Relaxed structures: TaVN2

In TaVN2, every V atom was replaced by Al, Ti or Zr. Each began in the structure of TaVN2, and the atoms and the lattice relaxed within its symmetry.

TaVN2 (P-6), relaxed in PBEsol (VASP):
{"group": "P-6", "cell": {"a": 5.038, "c": 5.525}, "sites": [["N", "6l", 0.0634, 0.3281, 0.2441], ["Ta", "1d", "1/3", "2/3", 0.5], ["Ta", "2i", "2/3", "1/3", 0.2497], ["V", "1a", 0, 0, 0], ["V", "1b", 0, 0, 0.5], ["V", "1c", "1/3", "2/3", 0]]}

TaAlN2 (P-6), relaxed in PBEsol (VASP):
{"group": "P-6", "cell": {"a": 5.104, "c": 5.577}, "sites": [["Al", "1a", 0, 0, 0], ["Al", "1b", 0, 0, 0.5], ["Al", "1c", "1/3", "2/3", 0], ["N", "6l", 0.0624, 0.3309, 0.2419], ["Ta", "1d", "1/3", "2/3", 0.5], ["Ta", "2i", "2/3", "1/3", 0.2632]]}

TaTiN2 (P-6), relaxed in PBEsol (VASP):
{"group": "P-6", "cell": {"a": 5.112, "c": 5.674}, "sites": [["N", "6l", 0.0617, 0.3325, 0.2483], ["Ta", "1d", "1/3", "2/3", 0.5], ["Ta", "2i", "2/3", "1/3", 0.2505], ["Ti", "1a", 0, 0, 0], ["Ti", "1b", 0, 0, 0.5], ["Ti", "1c", "1/3", "2/3", 0]]}

TaZrN2 (P-6), relaxed in PBEsol (VASP):
{"group": "P-6", "cell": {"a": 5.306, "c": 5.964}, "sites": [["N", "6l", 0.0533, 0.3404, 0.2562], ["Ta", "1d", "1/3", "2/3", 0.5], ["Ta", "2i", "2/3", "1/3", 0.2526], ["Zr", "1a", 0, 0, 0], ["Zr", "1b", 0, 0, 0.5], ["Zr", "1c", "1/3", "2/3", 0]]}

TaZrN2 (P-6), held on the lattice of TaVN2, relaxed in PBEsol (VASP):
{"group": "P-6", "cell": {"a": 5.038, "c": 5.525}, "sites": [["N", "6l", 0.0581, 0.3388, 0.2546], ["Ta", "1d", "1/3", "2/3", 0.5], ["Ta", "2i", "2/3", "1/3", 0.2514], ["Zr", "1a", 0, 0, 0], ["Zr", "1b", 0, 0, 0.5], ["Zr", "1c", "1/3", "2/3", 0]]}
